Relaxed structures: TiAuAl

In TiAuAl, a fraction x of the Al atoms was replaced by In. Every composition used one cell of 12 atoms with 4 of these sites, and the atoms and the lattice relaxed.

TiAuAl (Cmcm), relaxed in r2SCAN (our DFT code):
{"group": "Cmcm", "cell": {"a": 4.42, "b": 7.652, "c": 5.753}, "sites": [["Al", "4c", 0, 0.3333, 0.75], ["Au", "4c", 0, 0.3333, 0.25], ["Ti", "4a", 0, 0, 0]]}

TiAuAl (Cmcm), relaxed in PBEsol (our DFT code):
{"group": "Cmcm", "cell": {"a": 4.412, "b": 7.637, "c": 5.678}, "sites": [["Al", "4c", 0, 0.3333, 0.75], ["Au", "4c", 0, 0.3333, 0.25], ["Ti", "4a", 0, 0, 0]]}

TiAuAl (Cmcm), relaxed in SG4 (VASP):
{"group": "Cmcm", "cell": {"a": 4.409, "b": 7.633, "c": 5.678}, "sites": [["Al", "4c", 0, 0.3333, 0.75], ["Au", "4c", 0, 0.3333, 0.25], ["Ti", "4a", 0, 0, 0]]}

TiAuAl (Cmcm), relaxed in r2SCAN+D3(BJ)+SOC (our DFT code):
{"group": "Cmcm", "cell": {"a": 4.389, "b": 7.597, "c": 5.702}, "sites": [["Al", "4c", 0, 0.3333, 0.75], ["Au", "4c", 0, 0.3333, 0.25], ["Ti", "4a", 0, 0, 0]]}

TiAuAl (Cmcm), relaxed in HSE06 (our DFT code):
{"group": "Cmcm", "cell": {"a": 4.417, "b": 7.641, "c": 5.756}, "sites": [["Al", "4c", 0, 0.3332, 0.75], ["Au", "4c", 0, 0.3332, 0.25], ["Ti", "4a", 0, 0, 0]]}

Ti4Au4Al3In (Imm2), relaxed in PBEsol (our DFT code):
{"group": "Imm2", "cell": {"a": 4.465, "b": 11.425, "c": 7.75}, "sites": [["Al", "2b", 0, 0.5, 0.6717], ["Al", "4d", 0, 0.2512, 0.3329], ["Au", "2a", 0, 0, 0.3206], ["Au", "2b", 0, 0.5, 0.3484], ["Au", "4d", 0, 0.2556, 0.6662], ["In", "2a", 0, 0, 0.6629], ["Ti", "4d", 0, 0.1268, 0.0015], ["Ti", "4d", 0, 0.3718, 0.9975]]}

Ti4Au4Al3In (Imm2), relaxed in SG4 (VASP):
{"group": "Imm2", "cell": {"a": 4.464, "b": 11.424, "c": 7.747}, "sites": [["Al", "2b", 0, 0.5, 0.3284], ["Al", "4d", 0, 0.2513, 0.6671], ["Au", "2a", 0, 0, 0.6792], ["Au", "2b", 0, 0.5, 0.6518], ["Au", "4d", 0, 0.2556, 0.3338], ["In", "2a", 0, 0, 0.3369], ["Ti", "4d", 0, 0.1267, 0.9983], ["Ti", "4d", 0, 0.3719, 0.0027]]}

Ti4Au4Al3In (Imm2), relaxed in HSE06 (our DFT code):
{"group": "Imm2", "cell": {"a": 4.475, "b": 11.571, "c": 7.765}, "sites": [["Al", "2b", 0, 0.5, 0.3281], ["Al", "4d", 0, 0.251, 0.6673], ["Au", "2a", 0, 0, 0.6797], ["Au", "2b", 0, 0.5, 0.6509], ["Au", "4d", 0, 0.2547, 0.3339], ["In", "2a", 0, 0, 0.3369], ["Ti", "4d", 0, 0.1271, 0.9983], ["Ti", "4d", 0, 0.3717, 0.0027]]}

Ti2Au2AlIn (Amm2), relaxed in r2SCAN (our DFT code):
{"group": "Amm2", "cell": {"a": 5.811, "b": 4.551, "c": 7.879}, "sites": [["Al", "2b", 0.5, 0, 0.3333], ["Au", "2a", 0, 0, 0.3333], ["Au", "2b", 0.5, 0, 0.6667], ["In", "2a", 0, 0, 0.6667], ["Ti", "4c", 0.2598, 0, 0]]}

Ti2Au2AlIn (Amm2), relaxed in PBEsol (our DFT code):
{"group": "Amm2", "cell": {"a": 5.747, "b": 4.533, "c": 7.846}, "sites": [["Al", "2a", 0, 0, 0.6667], ["Au", "2a", 0, 0, 0.3332], ["Au", "2b", 0.5, 0, 0.6668], ["In", "2b", 0.5, 0, 0.3333], ["Ti", "4c", 0.2411, 0, 0]]}

Ti2Au2AlIn (Amm2), relaxed in SG4 (VASP):
{"group": "Amm2", "cell": {"a": 5.747, "b": 4.531, "c": 7.844}, "sites": [["Al", "2a", 0, 0, 0.6666], ["Au", "2a", 0, 0, 0.3332], ["Au", "2b", 0.5, 0, 0.6668], ["In", "2b", 0.5, 0, 0.3334], ["Ti", "4c", 0.2414, 0, 0]]}

Ti2Au2AlIn (Amm2), relaxed in r2SCAN+D3(BJ)+SOC (our DFT code):
{"group": "Amm2", "cell": {"a": 5.759, "b": 4.52, "c": 7.824}, "sites": [["Al", "2a", 0, 0, 0.6667], ["Au", "2a", 0, 0, 0.3333], ["Au", "2b", 0.5, 0, 0.6668], ["In", "2b", 0.5, 0, 0.3333], ["Ti", "4c", 0.2411, 0, 0]]}

Ti2Au2AlIn (Amm2), relaxed in HSE06 (our DFT code):
{"group": "Amm2", "cell": {"a": 5.819, "b": 4.545, "c": 7.87}, "sites": [["Al", "2a", 0, 0, 0.6668], ["Au", "2a", 0, 0, "1/3"], ["Au", "2b", 0.5, 0, 0.6667], ["In", "2b", 0.5, 0, 0.3333], ["Ti", "4c", 0.24, 0, 0]]}

Ti4Au4AlIn3 (Imm2), relaxed in PBEsol (our DFT code):
{"group": "Imm2", "cell": {"a": 4.572, "b": 11.589, "c": 7.942}, "sites": [["Al", "2b", 0, 0.5, 0.6719], ["Au", "2a", 0, 0, 0.3214], ["Au", "2b", 0, 0.5, 0.3488], ["Au", "4d", 0, 0.2596, 0.6658], ["In", "2a", 0, 0, 0.6635], ["In", "4d", 0, 0.2524, 0.3325], ["Ti", "4d", 0, 0.1218, 0.0031], ["Ti", "4d", 0, 0.3764, 0.9959]]}

Ti4Au4AlIn3 (Imm2), relaxed in SG4 (VASP):
{"group": "Imm2", "cell": {"a": 4.571, "b": 11.587, "c": 7.941}, "sites": [["Al", "2b", 0, 0.5, 0.6717], ["Au", "2a", 0, 0, 0.3216], ["Au", "2b", 0, 0.5, 0.3487], ["Au", "4d", 0, 0.2594, 0.6657], ["In", "2a", 0, 0, 0.6637], ["In", "4d", 0, 0.2524, 0.3325], ["Ti", "4d", 0, 0.1219, 0.0032], ["Ti", "4d", 0, 0.3764, 0.9958]]}

Ti4Au4AlIn3 (Imm2), relaxed in HSE06 (our DFT code):
{"group": "Imm2", "cell": {"a": 4.589, "b": 11.722, "c": 7.973}, "sites": [["Al", "2b", 0, 0.5, 0.6717], ["Au", "2a", 0, 0, 0.3216], ["Au", "2b", 0, 0.5, 0.3489], ["Au", "4d", 0, 0.2601, 0.6657], ["In", "2a", 0, 0, 0.6639], ["In", "4d", 0, 0.253, 0.3324], ["Ti", "4d", 0, 0.1211, 0.0034], ["Ti", "4d", 0, 0.3775, 0.9955]]}

TiAuIn (Cmcm), relaxed in r2SCAN (our DFT code):
{"group": "Cmcm", "cell": {"a": 4.656, "b": 8.059, "c": 5.898}, "sites": [["Au", "4c", 0, 0.3332, 0.25], ["In", "4c", 0, 0.3333, 0.75], ["Ti", "4a", 0, 0, 0]]}

TiAuIn (Cmcm), relaxed in PBEsol (our DFT code):
{"group": "Cmcm", "cell": {"a": 4.63, "b": 8.013, "c": 5.836}, "sites": [["Au", "4c", 0, 0.3332, 0.25], ["In", "4c", 0, 0.3334, 0.75], ["Ti", "4a", 0, 0, 0]]}

TiAuIn (Cmcm), relaxed in SG4 (VASP):
{"group": "Cmcm", "cell": {"a": 4.629, "b": 8.013, "c": 5.835}, "sites": [["Au", "4c", 0, 0.3332, 0.25], ["In", "4c", 0, 0.3334, 0.75], ["Ti", "4a", 0, 0, 0]]}

TiAuIn (Cmcm), relaxed in r2SCAN+D3(BJ)+SOC (our DFT code):
{"group": "Cmcm", "cell": {"a": 4.623, "b": 8.002, "c": 5.847}, "sites": [["Au", "4c", 0, 0.3332, 0.25], ["In", "4c", 0, 0.3333, 0.75], ["Ti", "4a", 0, 0, 0]]}

TiAuIn (Cmcm), relaxed in HSE06 (our DFT code):
{"group": "Cmcm", "cell": {"a": 4.652, "b": 8.05, "c": 5.899}, "sites": [["Au", "4c", 0, 0.3332, 0.25], ["In", "4c", 0, 0.3333, 0.75], ["Ti", "4a", 0, 0, 0]]}
